Crystal record: EuCu4Ga8 (Fmmm)

The starting structure is that of YCu4Al8 (I4/mmm), with Y replaced by Eu, and Al replaced by Ga.

VASP relaxed the atoms and the lattice in PBE+U, with PBE PAW potentials (Cu, Ga_d, Eu), a 520 eV cutoff, Gaussian smearing of 0.1 eV, U = 6 eV on Eu f and 5×5×2 k-points along the computed cell's own vectors. The spins are collinear and spin–orbit coupling is left out, so no moment has an orbital part. An atom's moment is the part within a sphere round it, so the atoms' moments needn't add up to the cell's. In a test, a search of spin orders like the one below ended with antiparallel spins for three in four known antiferromagnets, and with parallel ones for seven in eight ferromagnets.

Computing times, on virtual CPUs of a shared server
Method | k-points | Work | Runs | Total CPU time
PBE+U (VASP) | 5×5×2 | 1 cell of 26 atoms, relaxed | 10 | 60 h
A total includes any relaxation, mostly from another method's geometry, and further runs for band edges, spin states, other properties or references, whose cells and meshes can differ.

The relaxed crystal lies within 0.1 Å of the higher symmetry I4/mmm. In a test of crystals so near a higher symmetry, about one in twenty had stopped over 1 meV per atom short of its minimum. The PBE+U formation energy is against the pure elements, each relaxed by the same method, and has no fitted corrections. In a test on known compounds, such values lay typically 0.05 eV per atom from measured enthalpies, and over 0.18 in one case of ten. It doesn't show whether the crystal is stable against other compounds.

Property | Method and value
Net spin moment of the 26-atom cell | PBE+U gives 0.00 μB
Formation energy | PBE+U gives −0.195 eV/atom
Volume | PBE+U gives 16.38 Å³ per atom

In PBE+U the state given has antiparallel spins that cancel, and no gap or one of under 0.1 eV. Its spins started with sizes of 7 μB on Eu. The cell was doubled to hold this order. The crystal was first relaxed from a start with parallel spins, and two other patterns of signs were then tried at that geometry. The lower lay 2 meV per atom of Eu below the first state, so it was relaxed in its turn and is the one given. The first had parallel spins, with a net moment of 14.03 μB for this cell. So small a difference leaves the true order open. The relaxation kept the symmetry of the atoms and their starting spins. Any distortions of under 0.02 Å were then averaged out. The crystal started in the space group I4/mmm and ended in Fmmm. That change may belong to this one state at 0 K, and need not be seen in a sample.

The crystal is orthorhombic (Fmmm). Its 26-atom cell in JSON:
{"lattice_angstrom": [[0.0, 0.0, 5.2539], [4.5203, -4.5203, 2.627], [8.9673, 8.9673, 0.0]], "species": ["Cu", "Cu", "Cu", "Cu", "Cu", "Cu", "Cu", "Cu", "Ga", "Ga", "Ga", "Ga", "Ga", "Ga", "Ga", "Ga", "Ga", "Ga", "Ga", "Ga", "Ga", "Ga", "Ga", "Ga", "Eu", "Eu"], "fractional": [[0.0, 0.5, 0.0], [0.25, 0.0, 0.25], [0.75, 0.0, 0.25], [0.5, 0.5, 0.0], [0.5, 0.5, 0.5], [0.75, 0.0, 0.75], [0.25, 0.0, 0.75], [0.0, 0.5, 0.5], [0.326, 0.3481, 0.3259], [0.826, 0.3481, 0.1741], [0.674, 0.6519, 0.3259], [0.174, 0.6519, 0.1741], [0.6098, 0.7805, 0.1096], [0.1098, 0.7805, 0.3904], [0.3902, 0.2195, 0.1096], [0.8902, 0.2195, 0.3904], [0.826, 0.3481, 0.8259], [0.326, 0.3481, 0.6741], [0.174, 0.6519, 0.8259], [0.674, 0.6519, 0.6741], [0.1098, 0.7805, 0.6096], [0.6098, 0.7805, 0.8904], [0.8902, 0.2195, 0.6096], [0.3902, 0.2195, 0.8904], [0.0, 0.0, 0.0], [0.5, 0.0, 0.5]]}

Spin moments in μB, in the same order of atoms:
PBE+U: 0.00 0.00 0.00 0.00 0.00 0.00 0.00 0.00 0.00 0.00 0.00 0.00 0.00 0.00 0.00 0.00 0.00 0.00 0.00 0.00 0.00 0.00 0.00 0.00 6.70 −6.70